Relaxed structures: Pd4CuAl3

Films of Pd4CuAl3 with (110) faces were cut to different thicknesses. Each has the bulk's composition, and bare surfaces. The in-plane lattice was held at the bulk's, and all atoms relaxed.

The (110) surface of Pd4CuAl3 (P4/mmm), 4.3 Å film, relaxed in r2SCAN:
16
Lattice="12.151 0 0 0 4.2787 0 0 0 15.1438" pbc="T T F"
Al 3.082 0 6.487
Al 6.075 0 6.469
Al 9.069 0 6.487
Pd 4.61 2.139 6.512
Pd 7.541 2.139 6.512
Pd 1.691 2.139 6.575
Pd 10.46 2.139 6.575
Cu 0 0 6.685
Cu 0 2.139 8.459
Pd 1.691 0 8.569
Pd 4.61 0 8.632
Pd 7.541 0 8.632
Pd 10.46 0 8.569
Al 3.082 2.139 8.657
Al 6.075 2.139 8.675
Al 9.069 2.139 8.657

The (110) surface of Pd4CuAl3 (P4/mmm), 4.3 Å film, relaxed in PBEsol:
16
Lattice="12.0754 0 0 0 4.2689 0 0 0 15.1438" pbc="T T F"
Al 6.038 0 6.439
Al 3.044 0 6.461
Al 9.031 0 6.461
Pd 4.577 2.134 6.535
Pd 7.498 2.134 6.535
Pd 1.664 2.134 6.589
Pd 10.411 2.134 6.589
Cu 0 0 6.66
Cu 0 2.134 8.484
Pd 1.664 0 8.555
Pd 4.577 0 8.609
Pd 7.498 0 8.609
Pd 10.411 0 8.555
Al 3.044 2.134 8.683
Al 6.038 2.134 8.705
Al 9.031 2.134 8.683

The (110) surface of Pd4CuAl3 (P4/mmm), 6.4 Å film, relaxed in r2SCAN:
24
Lattice="12.151 0 0 0 4.2787 0 0 0 17.2876" pbc="T T F"
Al 6.075 0 6.378
Al 3.003 0 6.462
Al 9.148 0 6.462
Cu 0 0 6.588
Pd 1.642 2.139 6.61
Pd 4.598 2.139 6.588
Pd 7.553 2.139 6.588
Pd 10.509 2.139 6.61
Pd 1.559 0 8.644
Pd 4.573 0 8.644
Pd 7.578 0 8.644
Pd 10.592 0 8.644
Cu 0 2.139 8.644
Al 3.031 2.139 8.644
Al 6.075 2.139 8.644
Al 9.12 2.139 8.644
Cu 0 0 10.699
Pd 1.642 2.139 10.677
Pd 4.598 2.139 10.699
Pd 7.553 2.139 10.699
Pd 10.509 2.139 10.677
Al 3.003 0 10.826
Al 9.148 0 10.826
Al 6.075 0 10.91

The (110) surface of Pd4CuAl3 (P4/mmm), 6.4 Å film, relaxed in PBEsol:
24
Lattice="12.0754 0 0 0 4.2689 0 0 0 17.2876" pbc="T T F"
Al 6.038 0 6.38
Al 2.965 0 6.45
Al 9.11 0 6.45
Cu 0 0 6.586
Pd 1.61 2.134 6.617
Pd 4.561 2.134 6.596
Pd 7.515 2.134 6.596
Pd 10.465 2.134 6.617
Pd 1.542 0 8.644
Pd 4.537 0 8.644
Pd 7.538 0 8.644
Pd 10.534 0 8.644
Cu 0 2.134 8.644
Al 3 2.134 8.644
Al 6.038 2.134 8.644
Al 9.075 2.134 8.644
Cu 0 0 10.701
Pd 1.61 2.134 10.67
Pd 4.561 2.134 10.692
Pd 7.515 2.134 10.692
Pd 10.465 2.134 10.67
Al 2.965 0 10.838
Al 9.11 0 10.838
Al 6.038 0 10.907

The (110) surface of Pd4CuAl3 (P4/mmm), 8.6 Å film, relaxed in r2SCAN:
32
Lattice="12.151 0 0 0 4.2787 0 0 0 19.4313" pbc="T T F"
Al 2.966 0 6.47
Al 6.075 0 6.5
Al 9.185 0 6.47
Pd 1.617 2.139 6.536
Pd 10.534 2.139 6.536
Cu 0 0 6.585
Pd 4.563 2.139 6.638
Pd 7.588 2.139 6.638
Cu 0 2.139 8.551
Al 2.93 2.139 8.615
Al 6.075 2.139 8.637
Al 9.221 2.139 8.615
Pd 1.502 0 8.701
Pd 4.509 0 8.711
Pd 7.642 0 8.711
Pd 10.649 0 8.701
Pd 1.502 2.139 10.73
Pd 4.509 2.139 10.72
Pd 7.642 2.139 10.72
Pd 10.649 2.139 10.73
Al 2.93 0 10.816
Al 6.075 0 10.795
Al 9.221 0 10.816
Cu 0 0 10.881
Pd 4.563 0 12.793
Pd 7.588 0 12.793
Cu 0 2.139 12.846
Pd 1.617 0 12.896
Pd 10.534 0 12.896
Al 6.075 2.139 12.931
Al 2.966 2.139 12.961
Al 9.185 2.139 12.961

The (110) surface of Pd4CuAl3 (P4/mmm), 8.6 Å film, relaxed in PBEsol:
32
Lattice="12.0754 0 0 0 4.2689 0 0 0 19.4313" pbc="T T F"
Al 2.928 0 6.458
Al 6.038 0 6.496
Al 9.147 0 6.458
Pd 1.586 2.134 6.548
Pd 10.49 2.134 6.548
Cu 0 0 6.584
Pd 4.526 2.134 6.648
Pd 7.55 2.134 6.648
Cu 0 2.134 8.565
Al 2.903 2.134 8.62
Al 6.038 2.134 8.643
Al 9.172 2.134 8.62
Pd 1.485 0 8.702
Pd 4.475 0 8.711
Pd 7.6 0 8.711
Pd 10.59 0 8.702
Pd 1.485 2.134 10.729
Pd 4.475 2.134 10.721
Pd 7.6 2.134 10.721
Pd 10.59 2.134 10.729
Al 2.903 0 10.812
Al 6.038 0 10.788
Al 9.172 0 10.812
Cu 0 0 10.867
Pd 4.526 0 12.783
Pd 7.55 0 12.783
Cu 0 2.134 12.848
Pd 1.586 0 12.884
Pd 10.49 0 12.884
Al 6.038 2.134 12.935
Al 2.928 2.134 12.974
Al 9.147 2.134 12.974

The (110) surface of Pd4CuAl3 (P4/mmm), 10.7 Å film, relaxed in r2SCAN:
40
Lattice="12.151 0 0 0 4.2787 0 0 0 21.5751" pbc="T T F"
Al 3.003 0 6.458
Al 6.075 0 6.464
Al 9.148 0 6.458
Cu 0 0 6.567
Pd 1.62 2.139 6.578
Pd 4.567 2.139 6.59
Pd 7.584 2.139 6.59
Pd 10.531 2.139 6.578
Cu 0 2.139 8.61
Al 2.982 2.139 8.637
Al 6.075 2.139 8.623
Al 9.169 2.139 8.637
Pd 1.533 0 8.661
Pd 4.532 0 8.71
Pd 7.619 0 8.71
Pd 10.618 0 8.661
Cu 0 0 10.788
Al 2.936 0 10.788
Al 6.075 0 10.788
Al 9.215 0 10.788
Pd 1.516 2.139 10.788
Pd 4.535 2.139 10.788
Pd 7.616 2.139 10.788
Pd 10.635 2.139 10.788
Pd 1.533 0 12.914
Pd 4.532 0 12.865
Pd 7.619 0 12.865
Pd 10.618 0 12.914
Al 2.982 2.139 12.938
Al 9.169 2.139 12.938
Cu 0 2.139 12.965
Al 6.075 2.139 12.952
Cu 0 0 15.008
Pd 1.62 2.139 14.997
Pd 4.567 2.139 14.985
Pd 7.584 2.139 14.985
Pd 10.531 2.139 14.997
Al 3.003 0 15.117
Al 6.075 0 15.111
Al 9.148 0 15.117

The (110) surface of Pd4CuAl3 (P4/mmm), 10.7 Å film, relaxed in PBEsol:
40
Lattice="12.0754 0 0 0 4.2689 0 0 0 21.5751" pbc="T T F"
Al 2.959 0 6.447
Al 9.116 0 6.447
Al 6.038 0 6.461
Cu 0 0 6.562
Pd 1.585 2.134 6.593
Pd 4.53 2.134 6.605
Pd 7.546 2.134 6.605
Pd 10.49 2.134 6.593
Cu 0 2.134 8.627
Al 2.95 2.134 8.644
Al 6.038 2.134 8.634
Al 9.125 2.134 8.644
Pd 1.517 0 8.665
Pd 4.5 0 8.708
Pd 7.575 0 8.708
Pd 10.559 0 8.665
Cu 0 0 10.788
Al 2.911 0 10.788
Al 6.038 0 10.788
Al 9.165 0 10.788
Pd 1.494 2.134 10.788
Pd 4.498 2.134 10.788
Pd 7.578 2.134 10.788
Pd 10.581 2.134 10.788
Pd 1.517 0 12.911
Pd 4.5 0 12.867
Pd 7.575 0 12.867
Pd 10.559 0 12.911
Cu 0 2.134 12.948
Al 2.95 2.134 12.931
Al 6.038 2.134 12.941
Al 9.125 2.134 12.931
Cu 0 0 15.013
Pd 1.585 2.134 14.982
Pd 4.53 2.134 14.97
Pd 7.546 2.134 14.97
Pd 10.49 2.134 14.982
Al 2.959 0 15.128
Al 6.038 0 15.114
Al 9.116 0 15.128
